Relaxed structures from a DFT study of interstitial Fe in AlP (F-43m)

They can include metastable forms and reference structures, such as a clean host or a free molecule. Learned potentials proposed many of the starting structures, and made any amorphous part.

A periodic cell (Al64FeP64, charge +2, net moment 4 μB), relaxed in r2SCAN with forces of up to 0.10 eV/Å left:
129
Lattice="-10.9567 0 10.9567 0 10.9567 10.9567 -10.9567 10.9567 0" pbc="T T T"
Al -2.756 5.482 2.74
Al -10.951 8.216 2.739
Al -5.479 8.217 2.737
Al -8.211 10.946 2.739
Al -13.692 10.958 2.743
P -4.106 4.104 4.108
P -6.848 6.848 4.103
P -9.588 9.595 4.107
P -12.32 12.335 4.102
Al -5.475 5.481 5.457
Al -13.697 8.221 5.479
Al -8.214 8.222 5.456
Al -16.432 10.955 5.481
Al -10.958 10.961 5.475
Al -5.47 10.953 5.482
Al -13.693 13.693 5.477
Al -8.212 13.694 5.494
Al -10.953 16.435 5.493
P -6.835 4.098 6.83
P -4.109 6.835 6.85
P -9.6 6.868 6.828
P -12.328 9.594 6.845
P -15.066 12.332 6.848
P -9.589 12.326 6.846
P -12.323 15.06 6.846
P -6.859 9.585 6.851
Al -8.23 5.472 8.106
Al -16.439 8.217 8.222
Al -10.967 8.227 8.206
Al -5.426 8.265 8.172
Al -2.742 10.95 8.213
Al -13.698 10.959 8.216
Al -8.214 10.975 8.217
Al -16.431 13.69 8.212
Al -10.952 13.696 8.221
Al -5.479 13.695 8.218
Al -13.672 16.437 8.215
Al -8.215 16.434 8.225
Al -10.954 19.17 8.218
P -9.585 4.122 9.593
P -6.846 6.837 9.603
P -12.351 6.87 9.565
P -15.068 9.593 9.585
P -9.602 9.601 9.573
P -4.109 9.585 9.606
P -17.793 12.306 9.565
P -12.327 12.325 9.584
P -6.849 12.331 9.588
P -15.042 15.049 9.573
P -9.586 15.065 9.587
P -12.318 17.802 9.589
Fe -8.211 5.498 10.943
Al -11.074 5.501 10.955
Al -13.716 8.224 10.961
Al -8.231 8.324 10.97
Al -16.434 10.946 10.962
Al -10.96 10.973 10.964
Al -5.479 10.975 10.957
Al -19.148 13.596 10.962
Al -13.677 13.688 10.967
Al -8.217 13.702 10.958
Al -2.759 13.691 10.953
Al -16.314 16.418 10.972
Al -10.946 16.433 10.959
Al -5.486 16.435 10.957
Al -13.674 19.172 10.957
Al -8.216 19.168 10.959
Al -10.956 21.894 10.954
P -12.341 4.098 12.334
P -15.071 6.849 12.325
P -9.602 6.844 12.335
P -17.804 9.586 12.326
P -12.328 9.587 12.32
P -6.837 9.604 12.345
P -20.551 12.315 12.33
P -15.067 12.329 12.325
P -9.587 12.332 12.327
P -4.109 12.325 12.334
P -17.802 15.046 12.326
P -12.32 15.066 12.328
P -6.848 15.065 12.328
P -15.044 17.816 12.346
P -9.587 17.807 12.328
P -12.325 20.545 12.332
Al -11.003 8.262 13.749
Al -13.696 10.956 13.704
Al -8.224 10.976 13.704
Al -21.909 13.695 13.697
Al -10.957 13.694 13.698
Al -5.483 13.697 13.696
Al -13.673 16.428 13.706
Al -8.218 16.434 13.689
Al -16.429 19.178 13.705
Al -16.389 13.66 13.752
Al -19.169 16.44 13.775
P -12.329 6.836 15.07
P -15.066 9.586 15.066
P -9.579 9.591 15.072
P -17.809 12.323 15.071
P -12.327 12.326 15.069
P -6.844 12.326 15.071
P -20.546 15.057 15.076
P -15.056 15.075 15.078
P -9.587 15.066 15.062
P -17.792 17.814 15.075
P -12.325 17.811 15.069
P -15.065 20.546 15.064
Al -13.696 8.223 16.437
Al -10.963 10.957 16.439
Al -13.689 13.689 16.443
Al -8.226 13.691 16.421
Al -10.959 16.43 16.42
Al -19.177 19.172 16.448
Al -16.433 16.432 16.451
P -12.326 9.585 17.807
P -15.064 12.324 17.807
P -9.583 12.328 17.81
P -17.803 15.066 17.809
P -12.322 15.075 17.812
P -20.541 17.802 17.809
P -15.068 17.812 17.804
P -17.803 20.542 17.802
Al -11.004 13.648 19.147
Al -13.718 16.431 19.169
Al -19.18 21.892 19.169
P -15.071 15.066 20.545
P -17.804 17.806 20.545
P -20.543 20.537 20.544
P -12.334 12.317 20.557

A periodic cell (Al64FeP64, net moment 2 μB), relaxed in r2SCAN:
129
Lattice="-10.9567 0 10.9567 0 10.9567 10.9567 -10.9567 10.9567 0" pbc="T T T"
Al -0.031 0.048 0.03
Al -8.251 8.247 0.011
Al -2.741 0.013 2.741
Al -5.479 2.755 2.732
Al -8.222 5.48 2.741
Al -10.959 8.222 2.735
Al -5.482 8.225 2.742
Al -8.223 10.954 2.735
P -4.108 4.12 4.106
P -6.848 6.849 4.107
P -9.588 9.586 4.108
P -12.324 12.337 4.112
Al -5.457 0.045 5.45
Al -8.221 2.736 5.487
Al -2.734 2.753 5.477
Al -10.959 5.481 5.476
Al -5.479 5.48 5.481
Al -13.699 8.222 5.476
Al -8.218 8.216 5.478
Al -2.739 8.225 5.484
Al -10.959 10.955 5.476
Al -5.48 10.96 5.48
Al -8.222 13.688 5.473
P -6.848 4.109 6.849
P -9.586 6.848 6.848
P -4.105 6.849 6.848
P -12.326 9.586 6.847
P -6.846 9.585 6.848
P -15.057 12.343 6.848
P -9.587 12.321 6.847
P -12.318 15.078 6.848
Al -10.947 2.734 8.216
Al -5.485 2.734 8.221
Al -13.692 5.477 8.215
Al -8.216 5.478 8.219
Al -16.413 8.244 8.184
Al -10.956 8.216 8.217
Al -5.475 8.216 8.219
Al -13.7 10.954 8.212
Al -8.216 10.951 8.218
Al -2.732 10.952 8.222
Al -10.961 13.688 8.212
Al -5.471 13.686 8.222
Al -13.694 16.436 8.222
Al -8.223 16.355 8.209
Al -10.953 19.2 8.246
P -9.585 4.109 9.588
P -12.326 6.848 9.588
P -6.845 6.848 9.588
P -15.068 9.588 9.587
P -9.586 9.585 9.589
P -4.105 9.586 9.589
P -17.812 12.307 9.579
P -12.33 12.323 9.582
P -6.845 12.321 9.589
P -9.597 15.043 9.599
P -15.067 15.064 9.589
P -12.319 17.803 9.589
Al -13.703 2.754 10.958
Al -16.43 5.496 10.963
Al -10.953 5.48 10.957
Al -13.691 8.224 10.955
Al -8.214 8.216 10.959
Al -16.438 10.956 10.953
Al -10.954 10.959 10.954
Al -5.473 10.954 10.96
Al -19.17 13.691 10.95
Al -13.696 13.692 10.956
Al -8.213 13.686 10.962
Al -16.431 16.436 10.96
Al -10.958 16.431 10.959
Al -13.688 19.176 10.958
P -12.33 4.121 12.329
P -9.585 6.848 12.33
P -15.066 6.865 12.326
P -17.806 9.589 12.32
P -12.32 9.591 12.325
P -6.844 9.586 12.329
P -20.544 12.346 12.339
P -15.064 12.322 12.325
P -9.582 12.321 12.331
P -4.112 12.338 12.325
P -17.802 15.063 12.325
P -12.325 15.061 12.326
P -6.851 15.081 12.316
P -15.06 17.808 12.329
P -9.592 17.802 12.325
P -12.332 20.556 12.332
Al -10.959 2.755 13.704
Al -13.699 5.489 13.694
Al -10.949 8.224 13.697
Al -13.694 10.955 13.697
Al -8.212 10.951 13.701
Al -16.433 13.691 13.694
Al -10.954 13.692 13.698
Al -19.168 16.436 13.698
Al -13.694 16.431 13.696
Al -16.43 19.176 13.701
P -12.331 6.864 15.061
P -15.068 9.592 15.069
P -9.581 9.586 15.076
P -17.809 12.323 15.061
P -12.323 12.323 15.067
P -6.852 12.346 15.054
P -20.544 15.079 15.075
P -15.063 15.06 15.065
P -9.589 15.065 15.069
P -17.798 17.802 15.069
P -12.329 17.809 15.062
P -15.063 20.555 15.063
Al -10.971 5.494 16.423
Al -10.951 10.955 16.44
Al -13.692 13.692 16.436
Al -16.43 16.43 16.431
Al -19.148 19.193 16.435
P -12.315 9.586 17.808
P -15.06 12.322 17.809
P -9.578 12.307 17.813
P -17.791 15.042 17.793
P -12.321 15.063 17.804
P -20.53 17.781 17.812
P -15.062 17.798 17.799
P -17.741 20.577 17.751
Fe -19.185 19.2 19.173
Al -19.177 21.865 19.177
P -12.338 12.346 20.542
P -15.076 15.081 20.543
P -17.827 17.801 20.52
P -20.605 20.588 20.61

A periodic cell (Al64FeP64, charge +1, net moment 3 μB), relaxed in r2SCAN:
129
Lattice="-10.9567 0 10.9567 0 10.9567 10.9567 -10.9567 10.9567 0" pbc="T T T"
Al -5.446 2.764 2.68
Al -10.957 8.213 2.743
Al -5.481 8.221 2.742
P -4.069 4.139 4.073
P -6.853 6.841 4.106
P -9.585 9.588 4.104
P -12.316 12.314 4.095
Al -13.628 13.718 5.447
Fe -5.482 2.707 5.466
Al -5.47 5.505 5.471
Al -8.216 8.223 5.475
Al -2.742 8.221 5.48
Al -10.947 10.952 5.477
Al -5.479 10.955 5.479
Al -8.213 13.691 5.478
P -9.596 6.858 6.836
P -12.33 9.592 6.841
P -6.848 9.585 6.847
P -15.084 12.322 6.834
P -9.587 12.324 6.846
P -6.874 4.118 6.873
P -4.106 6.841 6.853
P -12.32 15.069 6.856
Al -8.246 5.531 8.242
Al -10.961 8.222 8.221
Al -5.476 8.223 8.216
Al -13.669 10.944 8.24
Al -8.215 10.956 8.215
Al -2.739 10.958 8.218
Al -10.945 13.692 8.219
Al -5.479 13.691 8.216
Al -13.691 16.437 8.222
Al -10.958 19.168 8.215
Al -16.465 13.712 8.294
P -9.585 4.112 9.582
P -12.33 6.851 9.582
P -6.84 6.858 9.592
P -15.069 9.595 9.581
P -9.588 9.592 9.585
P -4.104 9.586 9.586
P -17.82 12.309 9.601
P -12.325 12.335 9.588
P -6.848 12.323 9.588
P -15.056 15.07 9.595
P -9.584 15.068 9.583
P -12.323 17.802 9.59
Al -5.478 10.951 10.947
Al -8.219 13.694 10.946
Al -13.695 2.741 10.952
Al -8.223 2.743 10.963
Al -10.954 5.489 10.952
Al -13.691 8.223 10.952
Al -8.223 8.222 10.958
Al -16.434 10.949 10.968
Al -10.958 10.954 10.956
Al -13.694 13.691 10.968
Al -16.44 16.433 10.963
Al -10.957 16.428 10.957
Al -13.698 19.168 10.956
Al -8.217 19.168 10.959
Al -10.958 21.91 10.958
P -12.322 4.111 12.32
P -15.075 6.859 12.317
P -9.584 6.851 12.327
P -17.808 9.585 12.328
P -12.328 9.592 12.325
P -6.843 9.591 12.328
P -20.547 12.328 12.323
P -15.066 12.323 12.326
P -9.591 12.336 12.322
P -4.099 12.312 12.321
P -17.804 15.063 12.327
P -12.33 15.067 12.33
P -6.857 15.069 12.323
P -15.068 17.8 12.325
P -9.592 17.803 12.324
P -12.323 20.535 12.323
Al -10.949 2.744 13.691
Al -13.657 5.533 13.656
Al -8.218 5.474 13.694
Al -10.952 8.224 13.689
Al -8.242 10.944 13.663
Al -19.174 10.96 13.694
Al -13.699 10.955 13.699
Al -16.436 13.691 13.698
Al -10.97 13.691 13.695
Al -13.702 16.431 13.7
Al -8.223 16.437 13.692
Al -16.442 19.158 13.689
Al -13.688 21.902 13.689
P -15.052 20.519 15.049
P -12.317 6.86 15.073
P -15.067 9.585 15.066
P -9.58 9.594 15.068
P -17.804 12.323 15.065
P -12.329 12.323 15.067
P -6.843 12.315 15.084
P -20.541 15.062 15.066
P -15.068 15.062 15.066
P -9.597 15.07 15.057
P -17.805 17.798 15.065
P -12.328 17.8 15.067
Al -10.969 10.948 16.434
Al -13.701 13.691 16.436
Al -21.906 16.432 16.43
Al -16.436 16.427 16.435
Al -10.968 16.433 16.439
Al -19.181 19.158 16.429
Al -13.692 19.159 16.44
Al -16.44 21.797 16.436
Al -8.299 13.706 16.462
P -12.329 9.584 17.808
P -15.068 12.323 17.806
P -9.605 12.309 17.822
P -17.804 15.062 17.804
P -12.331 15.063 17.804
P -20.546 17.8 17.802
P -15.066 17.799 17.805
P -17.823 20.515 17.825
Al -10.968 13.699 19.181
Al -19.17 16.433 19.17
Al -13.698 16.431 19.176
Al -16.429 19.157 19.182
Al -19.185 21.9 19.184
P -12.327 12.326 20.549
P -15.068 15.062 20.544
P -17.805 17.8 20.546
P -20.549 20.535 20.549
Al -16.433 16.432 21.907

A periodic cell (Al64FeP64, net moment 2 μB), relaxed in r2SCAN with forces of up to 0.18 eV/Å left:
129
Lattice="-10.9567 0 10.9567 0 10.9567 10.9567 -10.9567 10.9567 0" pbc="T T T"
Al -5.478 2.741 2.74
Al -0.007 2.735 2.735
Al -8.218 5.477 2.741
Al -2.741 5.478 2.737
Al -5.479 8.218 2.737
Al -8.217 10.955 2.739
P -4.108 4.111 4.109
P -6.849 6.85 4.11
P -9.59 9.589 4.107
P -12.327 12.323 4.11
Al -5.478 0.001 5.479
Al -8.218 2.741 5.478
Al -2.739 2.738 5.479
Al -10.959 5.481 5.483
Al -5.481 5.476 5.479
Al -0.004 5.483 5.479
Al -13.693 8.217 5.481
Al -8.221 8.22 5.479
Al -2.741 8.219 5.48
Al -10.959 10.951 5.482
Al -5.481 10.952 5.477
P -4.11 6.849 6.845
P -15.065 12.327 6.85
P -9.59 12.337 6.836
P -12.326 15.067 6.848
P -6.851 4.111 6.851
P -9.589 6.853 6.854
P -12.326 9.586 6.857
P -6.851 9.589 6.85
Al -5.479 2.739 8.217
Al -8.222 5.48 8.217
Al -2.741 5.479 8.216
Al -16.434 8.219 8.22
Al -10.957 8.214 8.231
Al -5.475 8.22 8.214
Al -0.003 8.218 8.217
Al -13.695 10.955 8.219
Al -8.214 10.976 8.196
Al -10.958 13.693 8.22
Al -5.482 13.697 8.216
Al -8.217 16.432 8.218
P -9.586 4.105 9.582
P -12.365 6.827 9.559
P -6.846 6.85 9.577
P -15.061 9.589 9.589
P -9.567 9.615 9.56
P -4.11 9.592 9.585
P -17.807 12.325 9.584
P -12.324 12.318 9.588
P -6.849 12.325 9.583
P -15.064 15.066 9.587
P -9.588 15.065 9.587
P -12.327 17.804 9.586
Al -10.983 5.455 10.926
Al -8.186 8.245 10.931
Al -13.697 2.741 10.954
Al -8.223 2.733 10.954
Al -16.434 5.479 10.954
Al -5.477 5.484 10.951
Al -13.691 8.215 10.958
Al -2.739 8.219 10.953
Al -10.954 10.946 10.959
Al -16.436 10.955 10.955
Al -5.477 10.96 10.956
Al -0.005 10.957 10.953
Al -13.693 13.692 10.954
Al -8.217 13.694 10.955
Al -10.957 16.433 10.957
Al -8.22 19.174 10.956
Fe -10.847 8.107 11.059
P -12.33 4.111 12.325
P -15.063 6.849 12.326
P -9.564 6.835 12.349
P -17.806 9.588 12.325
P -12.352 9.617 12.344
P -6.845 9.596 12.329
P -20.548 12.323 12.326
P -15.078 12.338 12.322
P -9.588 12.324 12.323
P -4.109 12.331 12.323
P -17.811 15.071 12.314
P -12.327 15.064 12.325
P -6.848 15.067 12.325
P -15.062 17.805 12.324
P -9.588 17.804 12.326
P -12.329 20.546 12.325
Al -10.982 8.245 13.723
Al -5.473 8.22 13.69
Al -13.72 10.974 13.699
Al -8.219 10.96 13.694
Al -2.742 10.958 13.694
Al -16.447 13.701 13.692
Al -10.957 13.693 13.694
Al -19.155 16.416 13.715
Al -13.696 16.432 13.696
Al -10.958 19.173 13.695
P -12.334 6.849 15.065
P -15.066 9.588 15.064
P -9.587 9.598 15.068
P -17.805 12.328 15.066
P -12.331 12.323 15.06
P -6.849 12.328 15.065
P -20.556 15.07 15.059
P -15.073 15.065 15.062
P -9.591 15.068 15.067
P -17.809 17.818 15.06
P -12.328 17.805 15.065
P -15.064 20.545 15.067
Al -8.224 8.221 16.437
Al -10.959 10.961 16.436
Al -19.178 13.702 16.425
Al -13.7 13.693 16.428
Al -16.445 16.436 16.424
P -12.327 9.59 17.803
P -15.071 12.33 17.801
P -9.59 12.331 17.804
P -17.807 15.066 17.798
P -12.334 15.063 17.8
P -20.545 17.805 17.807
P -15.08 17.807 17.792
P -17.805 20.545 17.804
Al -13.721 16.426 19.146
Al -13.699 10.958 19.169
Al -8.22 10.958 19.17
Al -10.962 13.696 19.172
P -12.332 12.329 20.54
P -15.066 15.067 20.538
P -17.806 17.806 20.543
P -20.546 20.546 20.542

A periodic cell (Al27FeP27, net moment 2 μB), relaxed in r2SCAN:
55
Lattice="-8.2175 0 8.2175 0 8.2175 8.2175 -8.2175 8.2175 0" pbc="T T T"
Al -5.465 8.191 2.743
P -4.085 4.075 4.089
P -6.84 6.838 4.123
P -9.6 9.592 4.082
Al -5.43 5.416 5.434
Al -8.254 8.249 5.426
Al -2.739 8.193 5.469
Al -10.95 10.938 5.488
Al -5.466 10.928 5.472
Al -8.207 13.673 5.47
P -6.838 4.103 6.84
P -9.557 6.837 6.84
P -4.121 6.84 6.842
Fe -6.839 6.885 6.831
P -12.316 9.565 6.842
P -6.837 9.556 6.838
P -9.576 12.309 6.841
Al -8.243 5.417 8.249
Al -10.934 8.196 8.213
Al -13.685 10.937 8.211
Al -8.207 10.925 8.209
Al -10.956 13.676 8.207
Al -5.465 13.674 8.213
Al -8.207 16.413 8.212
Al -5.425 8.248 8.258
P -9.589 4.075 9.594
P -12.313 6.829 9.579
P -6.837 6.837 9.562
P -15.053 9.565 9.582
P -9.58 9.574 9.585
P -4.079 9.589 9.603
P -12.317 12.307 9.578
P -6.837 12.306 9.577
P -9.574 15.044 9.579
Al -8.21 8.194 10.94
Al -16.41 10.936 10.949
Al -13.686 13.675 10.942
Al -10.944 16.399 10.95
Al -10.945 5.469 10.95
Al -10.947 10.94 10.951
Al -5.483 10.937 10.954
Al -8.201 13.673 10.959
P -9.576 6.827 12.319
P -12.314 9.572 12.315
P -6.84 9.565 12.319
P -15.054 12.309 12.319
P -9.575 12.308 12.32
P -12.316 15.048 12.32
Al -8.209 10.938 13.689
Al -10.936 13.677 13.692
Al -13.686 16.412 13.69
P -9.579 9.565 15.057
P -12.314 12.31 15.059
P -15.055 15.046 15.06
Al -10.944 10.936 16.416

A periodic cell (Al64FeP64, net moment 2 μB), relaxed in r2SCAN with forces of up to 0.13 eV/Å left:
129
Lattice="-10.9567 0 10.9567 0 10.9567 10.9567 -10.9567 10.9567 0" pbc="T T T"
Al 0 -0.001 0
Al -2.739 2.737 0
Al -5.477 5.478 0.002
Al -8.216 8.216 0.001
Al -2.739 -0.001 2.739
Al 0 2.738 2.739
Al -8.214 5.482 2.757
Al -5.48 8.216 2.756
P -4.088 4.088 4.088
P -6.846 6.852 4.132
P -9.612 9.613 4.082
P -12.328 12.328 4.111
Al -5.436 5.43 5.437
Al -8.265 8.266 5.428
Al -5.479 -0.002 5.478
Al -8.217 2.75 5.479
Al -10.939 5.482 5.484
Al -0.002 5.478 5.477
Al -13.694 8.216 5.479
Al -2.756 8.216 5.481
Al -5.483 10.939 5.483
Al -10.963 10.964 5.484
Al -13.691 13.69 5.486
Al -8.217 13.693 5.478
P -6.849 4.125 6.848
P -9.563 6.854 6.849
Fe -6.848 6.889 6.839
P -4.133 6.852 6.845
P -12.323 9.585 6.85
P -6.85 9.564 6.849
P -15.07 12.328 6.851
P -9.585 12.325 6.851
P -12.331 15.072 6.85
Al -5.48 2.75 8.217
Al -13.694 5.478 8.218
Al -2.756 5.482 8.214
Al -16.434 8.216 8.219
Al -10.943 8.214 8.216
Al -0.002 8.216 8.217
Al -8.213 10.943 8.214
Al -13.697 10.954 8.218
Al -10.958 13.697 8.217
Al -5.478 13.693 8.217
Al -8.218 16.433 8.218
Al -8.258 5.434 8.259
Al -5.43 8.264 8.265
P -9.606 4.088 9.606
P -12.323 6.85 9.585
P -6.85 6.855 9.564
P -15.065 9.587 9.589
P -9.589 9.591 9.587
P -4.084 9.611 9.611
P -17.803 12.328 9.583
P -12.327 12.327 9.586
P -6.851 12.326 9.585
P -15.065 15.066 9.589
P -9.588 15.065 9.587
P -12.329 17.801 9.583
Al -5.484 5.482 10.94
Al -8.217 8.216 10.943
Al -10.961 5.483 10.961
Al -13.696 8.215 10.958
Al -16.436 10.954 10.956
Al -10.957 10.957 10.957
Al -5.485 10.963 10.962
Al -19.166 13.69 10.961
Al -13.696 13.695 10.957
Al -8.217 13.697 10.957
Al -10.956 16.433 10.956
Al -13.689 19.166 10.963
P -12.326 4.111 12.325
P -15.07 6.852 12.331
P -9.585 6.851 12.323
P -17.802 9.584 12.328
P -12.326 9.588 12.326
P -6.85 9.585 12.324
P -20.541 12.328 12.325
P -15.067 12.327 12.325
P -9.587 12.327 12.327
P -4.112 12.327 12.328
P -17.802 15.071 12.323
P -12.327 15.067 12.326
P -6.852 15.072 12.331
P -15.07 17.802 12.323
P -9.583 17.801 12.328
P -12.326 20.541 12.326
Al -13.69 5.484 13.689
Al -8.218 5.478 13.695
Al -10.958 8.215 13.696
Al -5.48 8.216 13.695
Al -19.165 10.964 13.689
Al -13.694 10.958 13.694
Al -8.218 10.954 13.697
Al -16.435 13.696 13.695
Al -10.958 13.695 13.695
Al -5.487 13.69 13.691
Al -13.696 16.435 13.697
Al -10.963 19.165 13.689
P -12.332 6.852 15.07
P -15.063 9.593 15.063
P -9.589 9.587 15.065
P -17.8 12.325 15.069
P -12.325 12.326 15.066
P -6.851 12.328 15.069
P -20.544 15.065 15.065
P -15.065 15.065 15.065
P -9.589 15.065 15.064
P -17.805 17.804 15.066
P -12.323 17.801 15.07
P -15.065 20.543 15.064
Al -8.219 8.216 16.434
Al -10.956 10.954 16.436
Al -13.695 13.696 16.435
Al -16.434 16.433 16.435
P -12.329 9.584 17.802
P -15.069 12.325 17.799
P -9.583 12.328 17.802
P -17.804 15.065 17.804
P -12.322 15.071 17.802
P -20.544 17.804 17.804
P -15.065 17.804 17.804
P -17.805 20.542 17.804
Al -13.69 10.964 19.166
Al -10.961 13.69 19.166
Al -19.175 21.911 19.174
P -12.325 12.328 20.541
P -15.065 15.065 20.544
P -17.804 17.804 20.544
P -20.546 20.543 20.545

A periodic cell (Al27FeP27, charge +1, net moment 3 μB), relaxed in r2SCAN:
55
Lattice="-8.2175 0 8.2175 0 8.2175 8.2175 -8.2175 8.2175 0" pbc="T T T"
Al -5.481 5.47 0.018
Al -5.48 2.734 2.749
Al -8.212 5.467 2.745
Al -5.473 8.195 2.749
Al -8.214 10.842 2.741
Al -2.782 5.495 2.78
P -4.102 4.091 4.123
P -6.84 6.833 4.114
P -9.597 9.559 4.126
Al -8.21 2.732 5.478
Al -5.465 5.473 5.48
Al -13.689 8.209 5.488
Al -8.204 8.199 5.477
Al -2.772 8.269 5.514
Al -10.954 10.94 5.49
Al -5.456 10.952 5.498
Al -8.242 13.715 5.556
P -6.825 4.092 6.84
P -9.587 6.848 6.843
P -6.857 9.601 6.838
P -4.109 6.851 6.857
P -12.318 9.573 6.854
P -9.598 12.315 6.864
Al -8.183 5.488 8.149
Al -10.949 8.207 8.223
Al -5.452 8.269 8.194
Al -13.686 10.939 8.216
Al -8.215 10.955 8.23
Al -2.763 10.952 8.202
Al -10.957 13.695 8.227
Al -8.222 16.421 8.228
P -9.557 4.093 9.599
P -12.319 6.844 9.589
P -6.816 6.866 9.563
P -15.043 9.559 9.58
P -9.584 9.578 9.588
P -4.096 9.597 9.603
P -12.32 12.308 9.581
P -6.844 12.318 9.597
P -9.583 15.054 9.594
Al -13.629 13.714 10.929
Fe -8.228 5.443 10.951
Al -8.214 8.24 10.968
Al -10.943 10.953 10.958
Al -10.952 16.416 10.955
P -12.335 9.601 12.316
P -6.837 9.576 12.338
P -15.09 12.328 12.315
P -9.578 12.316 12.329
P -12.318 15.065 12.339
P -9.613 6.876 12.37
Al -10.942 13.685 13.689
P -9.576 9.599 15.084
P -12.325 12.345 15.066
P -15.053 15.07 15.083

A periodic cell (Al27FeP27, charge +2, net moment 4 μB), relaxed in HSE06:
55
Lattice="-8.2175 0 8.2175 0 8.2175 8.2175 -8.2175 8.2175 0" pbc="T T T"
Al -5.477 5.459 0.022
Al -8.215 8.196 0.023
Al -2.845 5.472 2.747
Al -8.21 5.462 2.752
Al -5.482 8.197 2.755
Al -8.212 10.835 2.751
P -4.117 4.083 4.129
P -6.843 6.834 4.112
P -9.595 9.562 4.133
Al -10.936 5.463 5.477
Al -5.485 5.466 5.475
Al -13.682 8.212 5.498
Al -8.202 8.194 5.474
Al -2.784 8.259 5.539
Al -10.95 10.945 5.49
Al -5.43 10.912 5.53
Al -8.21 13.69 5.605
P -6.831 4.081 6.841
P -9.596 6.86 6.842
P -4.1 6.813 6.855
P -12.319 9.587 6.853
P -6.858 9.578 6.855
P -9.591 12.301 6.876
Al -8.21 5.475 8.112
Al -10.958 8.216 8.217
Al -5.417 8.256 8.172
Al -13.685 10.942 8.223
Al -2.78 10.91 8.179
Al -8.201 10.952 8.24
Al -10.938 13.683 8.243
P -9.579 4.083 9.594
P -6.817 6.835 9.582
P -12.332 6.859 9.58
P -15.044 9.567 9.584
P -9.593 9.585 9.58
P -4.097 9.577 9.615
P -12.304 12.296 9.588
P -6.844 12.322 9.598
P -9.572 15.047 9.599
Fe -8.218 5.49 10.959
Al -8.209 8.307 10.966
Al -10.935 10.95 10.973
Al -5.482 10.955 10.956
Al -13.571 13.695 10.963
Al -10.933 16.408 10.958
P -12.322 9.581 12.319
P -6.822 9.587 12.349
P -15.055 12.313 12.333
P -9.579 12.319 12.334
P -9.594 6.832 12.359
P -12.303 15.076 12.355
Al -8.216 10.951 13.691
P -9.562 9.581 15.078
P -12.319 12.34 15.07
P -15.04 15.072 15.094

A periodic cell (Al27FeP27, charge +1, net moment 3 μB), relaxed in HSE06:
55
Lattice="-8.2175 0 8.2175 0 8.2175 8.2175 -8.2175 8.2175 0" pbc="T T T"
Al -2.737 2.735 0.006
Al -8.215 8.204 0.011
Al -5.441 2.755 2.687
Al -8.212 5.472 2.746
Al -10.946 8.204 2.742
Al -5.472 8.211 2.753
P -4.061 4.143 4.077
P -6.847 6.841 4.11
P -9.569 9.57 4.101
Fe -5.481 2.706 5.471
Al -5.469 5.505 5.481
Al -8.202 8.213 5.484
Al -2.745 8.211 5.482
Al -5.473 10.948 5.484
Al -10.88 10.97 5.454
Al -8.207 13.677 5.477
P -9.599 6.86 6.837
P -12.331 9.579 6.837
P -6.878 4.135 6.887
P -4.099 6.839 6.859
P -6.839 9.582 6.851
P -9.576 12.328 6.86
Al -8.246 5.531 8.248
Al -10.932 8.207 8.244
Al -5.472 8.213 8.215
Al -8.201 10.949 8.213
Al -10.949 13.689 8.225
Al -5.471 13.674 8.223
Al -13.721 10.971 8.288
P -9.581 4.111 9.588
P -12.334 6.856 9.578
P -6.829 6.854 9.601
P -15.07 9.571 9.603
P -9.585 9.606 9.589
P -4.093 9.571 9.588
P -12.314 12.326 9.596
P -6.851 12.325 9.592
P -9.581 15.056 9.594
Al -10.915 5.533 10.927
Al -8.235 8.207 10.93
Al -10.962 10.947 10.972
Al -16.429 10.956 10.96
Al -13.693 13.677 10.965
P -9.565 6.86 12.343
P -12.326 9.582 12.334
P -6.842 9.568 12.344
P -15.058 12.317 12.329
P -9.587 12.326 12.324
P -12.306 15.04 12.318
Al -8.286 10.964 13.73
Al -10.956 13.675 13.706
Al -13.695 16.321 13.7
P -9.596 9.565 15.085
P -12.323 12.317 15.073
P -15.075 15.038 15.087

A periodic cell (Al27FeP27, net moment 2 μB), relaxed in HSE06:
55
Lattice="-8.2175 0 8.2175 0 8.2175 8.2175 -8.2175 8.2175 0" pbc="T T T"
Al -0.038 0.049 0.038
Al -2.72 0.044 2.711
Al -5.486 8.2 2.737
Al -2.749 5.483 2.751
P -4.11 4.102 4.114
P -6.853 6.84 4.112
P -9.577 9.602 4.112
Al -10.938 5.502 5.444
Al -8.212 2.73 5.481
Al -5.477 5.471 5.481
Al -8.225 8.205 5.475
Al -2.732 8.198 5.487
Al -10.959 10.947 5.487
Al -5.485 10.868 5.471
Al -8.216 13.717 5.516
P -12.334 9.571 6.845
P -6.844 4.104 6.85
P -9.59 6.843 6.851
P -4.107 6.838 6.854
P -6.857 9.559 6.861
P -9.582 12.318 6.853
Al -10.96 2.759 8.223
Al -8.209 5.477 8.216
Al -10.96 8.211 8.215
Al -5.474 8.199 8.227
Al -13.691 10.948 8.22
Al -8.219 10.944 8.222
Al -10.949 13.689 8.224
Al -5.519 13.723 8.227
P -9.595 4.131 9.589
P -12.329 6.846 9.581
P -6.845 6.84 9.599
P -15.062 9.604 9.608
P -9.585 9.576 9.592
P -4.119 9.608 9.572
P -12.319 12.319 9.591
P -6.854 12.319 9.587
P -9.592 15.069 9.594
Al -8.229 2.753 10.951
Al -8.21 8.209 10.967
Al -10.954 10.944 10.958
Al -5.486 10.951 10.965
Al -13.666 13.708 10.958
Al -8.222 13.691 10.955
P -9.578 6.841 12.332
P -12.314 9.556 12.317
P -6.84 9.57 12.339
P -15.049 12.305 12.335
P -9.585 12.316 12.325
P -12.268 15.111 12.274
Fe -13.712 13.732 13.697
Al -13.699 16.393 13.706
P -12.357 12.325 15.039
P -9.609 9.608 15.064
P -15.135 15.125 15.135
